Relaxed structures: Pd4AuIn3

One point defect at a time was put into Pd4AuIn3: In-on-Pd antisite (site 2 of 2); In vacancy (site 3 of 3). The perfect cell has 32 atoms. Its lattice was held, and the atoms relaxed.

Pd4AuIn3 (P4/mmm), relaxed in r2SCAN:
{"group": "P4/mmm", "cell": {"a": 4.511, "c": 6.704}, "sites": [["Au", "1a", 0, 0, 0], ["In", "1b", 0, 0, 0.5], ["In", "1c", 0.5, 0.5, 0], ["In", "1d", 0.5, 0.5, 0.5], ["Pd", "4i", 0, 0.5, 0.2561]]}

Pd4AuIn3 (P4/mmm), relaxed in PBEsol:
{"group": "P4/mmm", "cell": {"a": 4.476, "c": 6.668}, "sites": [["Au", "1c", 0.5, 0.5, 0], ["In", "1a", 0, 0, 0], ["In", "1b", 0, 0, 0.5], ["In", "1d", 0.5, 0.5, 0.5], ["Pd", "4i", 0, 0.5, 0.255]]}

A neutral In-on-Pd antisite (site 2 of 2) in Pd4AuIn3 (P4/mmm), 32-atom cell, relaxed in r2SCAN:
32
Lattice="0 0 -9.0218 9.0218 0 0 -4.5109 -6.7037 -4.5109" pbc="T T T"
In 2.255 -6.662 -13.496
In -2.255 -5.389 -11.277
Pd 2.255 -4.898 -11.277
In 2.255 -6.662 -9.058
Pd -0.082 -4.974 -9.063
Pd 4.593 -4.974 -9.063
In 2.255 -3.386 -8.963
In 6.766 -3.265 -9.042
Pd 0.007 -1.713 -9.013
Pd 4.504 -1.713 -9.013
Au -4.468 -6.668 -6.766
Au -0.043 -6.668 -6.766
Pd 2.255 -5.043 -6.766
Pd -2.255 -4.821 -6.766
In 0.048 -3.351 -6.766
In 4.463 -3.351 -6.766
Pd 6.766 -1.786 -6.766
Pd 2.255 -1.595 -6.766
Au 4.649 -0.034 -6.766
Au 8.884 -0.034 -6.766
In 2.255 -3.386 -4.57
Pd -0.082 -4.974 -4.47
Pd 4.593 -4.974 -4.47
In 6.766 -3.265 -4.491
Pd 0.007 -1.713 -4.52
Pd 4.504 -1.713 -4.52
In 2.255 -0.088 -4.219
In -0.03 -3.288 -2.255
In 4.541 -3.288 -2.255
Pd 2.255 -1.905 -2.255
Pd 6.766 -1.589 -2.255
In 2.255 -0.088 -0.292

A neutral In-on-Pd antisite (site 2 of 2) in Pd4AuIn3 (P4/mmm), 32-atom cell, relaxed in PBEsol:
32
Lattice="0 0 -8.9514 8.9521 0 0 -4.4761 -6.6682 -4.4757" pbc="T T T"
In 2.238 -6.629 -13.382
In -2.238 -5.351 -11.189
Pd 2.238 -4.866 -11.189
In 2.238 -6.629 -8.997
Pd -0.074 -4.956 -8.984
Pd 4.551 -4.956 -8.984
In 6.714 -3.252 -8.975
In 2.238 -3.365 -8.886
Pd 0.004 -1.696 -8.941
Pd 4.472 -1.696 -8.941
Au -4.428 -6.64 -6.714
Au -0.048 -6.64 -6.714
Pd 2.238 -5.039 -6.714
Pd -2.238 -4.8 -6.714
In 0.054 -3.333 -6.714
In 4.422 -3.333 -6.714
Pd 6.714 -1.782 -6.714
Pd 2.238 -1.568 -6.714
Au 4.615 -0.029 -6.714
Au 8.813 -0.029 -6.714
In 2.238 -3.365 -4.541
In 6.714 -3.252 -4.452
Pd 0.004 -1.696 -4.487
Pd 4.472 -1.696 -4.487
Pd -0.074 -4.956 -4.443
Pd 4.551 -4.956 -4.443
In 2.238 -0.085 -4.193
In -0.032 -3.272 -2.238
In 4.508 -3.272 -2.238
Pd 2.238 -1.893 -2.238
Pd 6.714 -1.571 -2.238
In 2.238 -0.085 -0.283

A neutral In vacancy (site 3 of 3) in Pd4AuIn3 (P4/mmm), 32-atom cell, relaxed in r2SCAN:
{"group": "I4/mmm", "cell": {"a": 9.022, "c": 13.407}, "sites": [["Au", "8f", 0.25, 0.25, 0.25], ["In", "2b", 0, 0, 0.5], ["In", "4c", 0, 0.5, 0], ["In", "4d", 0, 0.5, 0.25], ["In", "4e", 0, 0, 0.244], ["In", "8h", 0.2413, 0.2413, 0], ["Pd", "16n", 0, 0.2483, 0.3793], ["Pd", "16n", 0, 0.2528, 0.1241]]}

A neutral In vacancy (site 3 of 3) in Pd4AuIn3 (P4/mmm), 32-atom cell, relaxed in PBEsol:
{"group": "I4/mmm", "cell": {"a": 8.952, "c": 13.336}, "sites": [["Au", "8f", 0.25, 0.25, 0.25], ["In", "2b", 0, 0, 0.5], ["In", "4c", 0, 0.5, 0], ["In", "4d", 0, 0.5, 0.25], ["In", "4e", 0, 0, 0.2444], ["In", "8h", 0.2415, 0.2415, 0], ["Pd", "16n", 0, 0.2483, 0.3786], ["Pd", "16n", 0, 0.2524, 0.1244]]}
